Relaxed structures: Ag2HgGeS2Te2

In Ag2HgGeS2Te2, every Hg atom was replaced by Mg, Zn or Cd. Each began in the structure of Ag2HgGeS2Te2, and the atoms and the lattice relaxed within its symmetry.

Ag2HgGeS2Te2 (Fmm2), relaxed in HISS (our DFT code):
{"group": "Fmm2", "cell": {"a": 8.34, "b": 8.692, "c": 12.121}, "sites": [["Ag", "8b", 0.25, 0.25, 0.0004], ["Ge", "4a", 0, 0, 0.7102], ["Hg", "4a", 0, 0, 0.233], ["S", "8d", 0.221, 0, 0.6076], ["Te", "8c", 0, 0.227, 0.8456]]}

Ag2HgGeS2Te2 (Fmm2), relaxed in LDA (CP2K):
{"group": "Fmm2", "cell": {"a": 8.224, "b": 8.602, "c": 11.78}, "sites": [["Ag", "8b", 0.25, 0.25, 0.0038], ["Ge", "4a", 0, 0, 0.7137], ["Hg", "4a", 0, 0, 0.2215], ["S", "8d", 0.2239, 0, 0.6027], ["Te", "8c", 0, 0.2323, 0.851]]}

Ag2MgGeS2Te2 (Fmm2), relaxed in PBEsol (our DFT code):
{"group": "Fmm2", "cell": {"a": 8.236, "b": 8.57, "c": 11.777}, "sites": [["Ag", "8b", 0.25, 0.25, 0.0042], ["Ge", "4a", 0, 0, 0.7249], ["Mg", "4a", 0, 0, 0.2002], ["S", "8d", 0.2231, 0, 0.6084], ["Te", "8c", 0, 0.2458, 0.8501]]}

Ag2MgGeS2Te2 (Fmm2), relaxed in HSE06 (our DFT code):
{"group": "Fmm2", "cell": {"a": 8.206, "b": 8.641, "c": 12.17}, "sites": [["Ag", "8b", 0.25, 0.25, 0.0022], ["Ge", "4a", 0, 0, 0.7231], ["Mg", "4a", 0, 0, 0.2067], ["S", "8d", 0.2237, 0, 0.6125], ["Te", "8c", 0, 0.2416, 0.8455]]}

Ag2MgGeS2Te2 (Fmm2), relaxed in HISS (our DFT code):
{"group": "Fmm2", "cell": {"a": 8.178, "b": 8.614, "c": 12.132}, "sites": [["Ag", "8b", 0.25, 0.25, 0.002], ["Ge", "4a", 0, 0, 0.7229], ["Mg", "4a", 0, 0, 0.2069], ["S", "8d", 0.2225, 0, 0.6134], ["Te", "8c", 0, 0.2405, 0.8449]]}

Ag2ZnGeS2Te2 (Fmm2), relaxed in PBEsol (our DFT code):
{"group": "Fmm2", "cell": {"a": 7.82, "b": 8.399, "c": 12.191}, "sites": [["Ag", "8b", 0.25, 0.25, 0.0035], ["Ge", "4a", 0, 0, 0.7215], ["S", "8d", 0.2404, 0, 0.6099], ["Te", "8c", 0, 0.2476, 0.3448], ["Zn", "4a", 0, 0, 0.2125]]}

Ag2ZnGeS2Te2 (Fmm2), relaxed in HSE06 (our DFT code):
{"group": "Fmm2", "cell": {"a": 7.944, "b": 8.45, "c": 12.447}, "sites": [["Ag", "8b", 0.25, 0.25, 0.0011], ["Ge", "4a", 0, 0, 0.7208], ["S", "8d", 0.2344, 0, 0.6142], ["Te", "8c", 0, 0.2466, 0.8417], ["Zn", "4a", 0, 0, 0.2156]]}

Ag2ZnGeS2Te2 (Fmm2), relaxed in HISS (our DFT code):
{"group": "Fmm2", "cell": {"a": 7.886, "b": 8.398, "c": 12.44}, "sites": [["Ag", "8b", 0.25, 0.25, 0.0009], ["Ge", "4a", 0, 0, 0.7209], ["S", "8d", 0.2338, 0, 0.6153], ["Te", "8c", 0, 0.2465, 0.8407], ["Zn", "4a", 0, 0, 0.2156]]}

Ag2CdGeS2Te2 (Fmm2), relaxed in HSE06 (our DFT code):
{"group": "Fmm2", "cell": {"a": 8.292, "b": 8.719, "c": 12.21}, "sites": [["Ag", "8b", 0.25, 0.25, 0.0015], ["Cd", "4a", 0, 0, 0.2173], ["Ge", "4a", 0, 0, 0.7181], ["S", "8d", 0.2208, 0, 0.6089], ["Te", "8c", 0, 0.2336, 0.847]]}

Ag2CdGeS2Te2 (Fmm2), relaxed in HISS (our DFT code):
{"group": "Fmm2", "cell": {"a": 8.24, "b": 8.677, "c": 12.19}, "sites": [["Ag", "8b", 0.25, 0.25, 0.0015], ["Cd", "4a", 0, 0, 0.2171], ["Ge", "4a", 0, 0, 0.7183], ["S", "8d", 0.2202, 0, 0.61], ["Te", "8c", 0, 0.2333, 0.846]]}

Ag2CdGeS2Te2 (Fmm2), relaxed in LDA (CP2K):
{"group": "Fmm2", "cell": {"a": 8.182, "b": 8.563, "c": 11.835}, "sites": [["Ag", "8b", 0.25, 0.25, 0.0041], ["Cd", "4a", 0, 0, 0.2142], ["Ge", "4a", 0, 0, 0.7181], ["S", "8d", 0.2227, 0, 0.6042], ["Te", "8c", 0, 0.2366, 0.8508]]}
